Relaxed structures: HfMoS3Te

Hydrostatic pressure was applied to HfMoS3Te. The atoms and the lattice relaxed at each pressure.

HfMoS3Te (P3m1), relaxed in r2SCAN+D3(BJ) (our DFT code):
{"group": "P3m1", "cell": {"a": 3.367, "c": 13.0}, "sites": [["Hf", "1a", 0, 0, 0.2754], ["Mo", "1c", "2/3", "1/3", 0.7412], ["S", "1a", 0, 0, 0.6263], ["S", "1a", 0, 0, 0.8561], ["S", "1c", "2/3", "1/3", 0.3922], ["Te", "1c", "2/3", "1/3", 0.1088]]}

HfMoS3Te (P3m1), relaxed in rVV10 (our DFT code):
{"group": "P3m1", "cell": {"a": 3.409, "c": 13.081}, "sites": [["Hf", "1a", 0, 0, 0.2767], ["Mo", "1c", "2/3", "1/3", 0.7406], ["S", "1a", 0, 0, 0.6246], ["S", "1a", 0, 0, 0.8566], ["S", "1c", "2/3", "1/3", 0.3945], ["Te", "1c", "2/3", "1/3", 0.107]]}

HfMoS3Te (P3m1), relaxed in HSE06+D3(BJ) (our DFT code):
{"group": "P3m1", "cell": {"a": 3.294, "c": 12.565}, "sites": [["Hf", "1a", 0, 0, 0.2752], ["Mo", "1c", "2/3", "1/3", 0.7418], ["S", "1a", 0, 0, 0.623], ["S", "1a", 0, 0, 0.8607], ["S", "1c", "2/3", "1/3", 0.3984], ["Te", "1c", "2/3", "1/3", 0.1009]]}

HfMoS3Te (P3m1), at 0.5 GPa, relaxed in r2SCAN+D3(BJ) (our DFT code):
{"group": "P3m1", "cell": {"a": 3.358, "c": 12.898}, "sites": [["Hf", "1a", 0, 0, 0.2757], ["Mo", "1c", "2/3", "1/3", 0.7411], ["S", "1a", 0, 0, 0.6252], ["S", "1a", 0, 0, 0.8569], ["S", "1c", "2/3", "1/3", 0.3937], ["Te", "1c", "2/3", "1/3", 0.1075]]}

HfMoS3Te (P3m1), at 0.5 GPa, relaxed in rVV10 (our DFT code):
{"group": "P3m1", "cell": {"a": 3.4, "c": 12.993}, "sites": [["Hf", "1a", 0, 0, 0.2767], ["Mo", "1c", "2/3", "1/3", 0.7406], ["S", "1a", 0, 0, 0.6238], ["S", "1a", 0, 0, 0.8575], ["S", "1c", "2/3", "1/3", 0.3956], ["Te", "1c", "2/3", "1/3", 0.1057]]}

HfMoS3Te (P3m1), at 0.5 GPa, relaxed in LDA (GPAW):
{"group": "P3m1", "cell": {"a": 3.274, "c": 12.653}, "sites": [["Hf", "1a", 0, 0, 0.2768], ["Mo", "1c", "2/3", "1/3", 0.7407], ["S", "1a", 0, 0, 0.6221], ["S", "1a", 0, 0, 0.8592], ["S", "1c", "2/3", "1/3", 0.399], ["Te", "1c", "2/3", "1/3", 0.1021]]}

HfMoS3Te (P3m1), at 0.5 GPa, relaxed in HSE06+D3(BJ) (our DFT code):
{"group": "P3m1", "cell": {"a": 3.284, "c": 12.516}, "sites": [["Hf", "1a", 0, 0, 0.2756], ["Mo", "1c", "2/3", "1/3", 0.7417], ["S", "1a", 0, 0, 0.6221], ["S", "1a", 0, 0, 0.8611], ["S", "1c", "2/3", "1/3", 0.3995], ["Te", "1c", "2/3", "1/3", 0.0999]]}

HfMoS3Te (P3m1), at 1 GPa, relaxed in r2SCAN+D3(BJ) (our DFT code):
{"group": "P3m1", "cell": {"a": 3.35, "c": 12.814}, "sites": [["Hf", "1a", 0, 0, 0.2758], ["Mo", "1c", "2/3", "1/3", 0.741], ["S", "1a", 0, 0, 0.6243], ["S", "1a", 0, 0, 0.8577], ["S", "1c", "2/3", "1/3", 0.3948], ["Te", "1c", "2/3", "1/3", 0.1063]]}

HfMoS3Te (P3m1), at 1 GPa, relaxed in rVV10 (our DFT code):
{"group": "P3m1", "cell": {"a": 3.392, "c": 12.912}, "sites": [["Hf", "1a", 0, 0, 0.2769], ["Mo", "1c", "2/3", "1/3", 0.7406], ["S", "1a", 0, 0, 0.623], ["S", "1a", 0, 0, 0.8583], ["S", "1c", "2/3", "1/3", 0.3967], ["Te", "1c", "2/3", "1/3", 0.1047]]}

HfMoS3Te (P3m1), at 1 GPa, relaxed in LDA (GPAW):
{"group": "P3m1", "cell": {"a": 3.268, "c": 12.58}, "sites": [["Hf", "1a", 0, 0, 0.2769], ["Mo", "1c", "2/3", "1/3", 0.7407], ["S", "1a", 0, 0, 0.6213], ["S", "1a", 0, 0, 0.86], ["S", "1c", "2/3", "1/3", 0.4], ["Te", "1c", "2/3", "1/3", 0.1011]]}

HfMoS3Te (P3m1), at 1 GPa, relaxed in HSE06+D3(BJ) (our DFT code):
{"group": "P3m1", "cell": {"a": 3.275, "c": 12.468}, "sites": [["Hf", "1a", 0, 0, 0.2759], ["Mo", "1c", "2/3", "1/3", 0.7416], ["S", "1a", 0, 0, 0.6214], ["S", "1a", 0, 0, 0.8616], ["S", "1c", "2/3", "1/3", 0.4005], ["Te", "1c", "2/3", "1/3", 0.099]]}

HfMoS3Te (P3m1), at 2 GPa, relaxed in r2SCAN+D3(BJ) (our DFT code):
{"group": "P3m1", "cell": {"a": 3.335, "c": 12.676}, "sites": [["Hf", "1a", 0, 0, 0.2761], ["Mo", "1c", "2/3", "1/3", 0.741], ["S", "1a", 0, 0, 0.6229], ["S", "1a", 0, 0, 0.8591], ["S", "1c", "2/3", "1/3", 0.3967], ["Te", "1c", "2/3", "1/3", 0.1043]]}

HfMoS3Te (P3m1), at 2 GPa, relaxed in rVV10 (our DFT code):
{"group": "P3m1", "cell": {"a": 3.377, "c": 12.781}, "sites": [["Hf", "1a", 0, 0, 0.277], ["Mo", "1c", "2/3", "1/3", 0.7405], ["S", "1a", 0, 0, 0.6216], ["S", "1a", 0, 0, 0.8595], ["S", "1c", "2/3", "1/3", 0.3985], ["Te", "1c", "2/3", "1/3", 0.1028]]}

HfMoS3Te (P3m1), at 2 GPa, relaxed in LDA (GPAW):
{"group": "P3m1", "cell": {"a": 3.255, "c": 12.461}, "sites": [["Hf", "1a", 0, 0, 0.277], ["Mo", "1c", "2/3", "1/3", 0.7407], ["S", "1a", 0, 0, 0.62], ["S", "1a", 0, 0, 0.8613], ["S", "1c", "2/3", "1/3", 0.4017], ["Te", "1c", "2/3", "1/3", 0.0993]]}

HfMoS3Te (P3m1), at 2 GPa, relaxed in HSE06+D3(BJ) (our DFT code):
{"group": "P3m1", "cell": {"a": 3.26, "c": 12.38}, "sites": [["Hf", "1a", 0, 0, 0.2763], ["Mo", "1c", "2/3", "1/3", 0.7414], ["S", "1a", 0, 0, 0.6202], ["S", "1a", 0, 0, 0.8625], ["S", "1c", "2/3", "1/3", 0.4021], ["Te", "1c", "2/3", "1/3", 0.0976]]}
